Relaxed structures: NaLiV2O6

Biaxial strain was applied to NaLiV2O6 in the (001) plane. Positive strain is tensile. The atoms and the rest of the lattice relaxed, so that the only stress is the imposed one.

NaLiV2O6 (C2/c), -2% biaxial strain in the (001) plane, relaxed in PBEsol (VASP):
{"group": "C2/c", "cell": {"a": 9.807, "b": 9.84, "c": 5.821, "beta": 111.61}, "sites": [["Li", "4e", 0, 0.2138, 0.75], ["Na", "4e", 0, 0.1018, 0.25], ["O", "8f", 0.1168, 0.2665, 0.0956], ["O", "8f", 0.1315, 0.4615, 0.4615], ["O", "8f", 0.1349, 0.0898, 0.6823], ["V", "8f", 0.1831, 0.4168, 0.206]]}

NaLiV2O6 (C2/c), -1% biaxial strain in the (001) plane, relaxed in PBEsol (VASP):
{"group": "C2/c", "cell": {"a": 9.907, "b": 9.941, "c": 5.796, "beta": 111.71}, "sites": [["Li", "4e", 0, 0.2136, 0.75], ["Na", "4e", 0, 0.1022, 0.25], ["O", "8f", 0.1166, 0.268, 0.0965], ["O", "8f", 0.1335, 0.4632, 0.4609], ["O", "8f", 0.1347, 0.0911, 0.6826], ["V", "8f", 0.1848, 0.4164, 0.2062]]}

NaLiV2O6 (C2/c), +1% biaxial strain in the (001) plane, relaxed in PBEsol (VASP):
{"group": "C2/c", "cell": {"a": 10.108, "b": 10.142, "c": 5.762, "beta": 112.11}, "sites": [["Li", "4e", 0, 0.2132, 0.25], ["Na", "4e", 0, 0.1041, 0.75], ["O", "8f", 0.1164, 0.2711, 0.5975], ["O", "8f", 0.1342, 0.0938, 0.1834], ["O", "8f", 0.1377, 0.4669, 0.9575], ["V", "8f", 0.1881, 0.4157, 0.7052]]}

NaLiV2O6 (C2/c), +2% biaxial strain in the (001) plane, relaxed in PBEsol (VASP):
{"group": "C2/c", "cell": {"a": 10.208, "b": 10.242, "c": 5.752, "beta": 112.42}, "sites": [["Li", "4e", 0, 0.213, 0.25], ["Na", "4e", 0, 0.1055, 0.75], ["O", "8f", 0.1164, 0.2725, 0.5976], ["O", "8f", 0.1338, 0.0951, 0.1837], ["O", "8f", 0.14, 0.469, 0.9544], ["V", "8f", 0.1898, 0.4154, 0.7038]]}

NaLiV2O6 (C2/c), +2% biaxial strain in the (001) plane, other dimensions held, relaxed in PBEsol (VASP):
{"group": "C2/c", "cell": {"a": 10.208, "b": 10.242, "c": 5.794, "beta": 112.28}, "sites": [["Li", "4e", 0, 0.2136, 0.25], ["Na", "4e", 0, 0.1057, 0.75], ["O", "8f", 0.1163, 0.273, 0.5981], ["O", "8f", 0.1339, 0.0953, 0.1847], ["O", "8f", 0.1407, 0.4702, 0.9523], ["V", "8f", 0.1899, 0.4159, 0.7027]]}
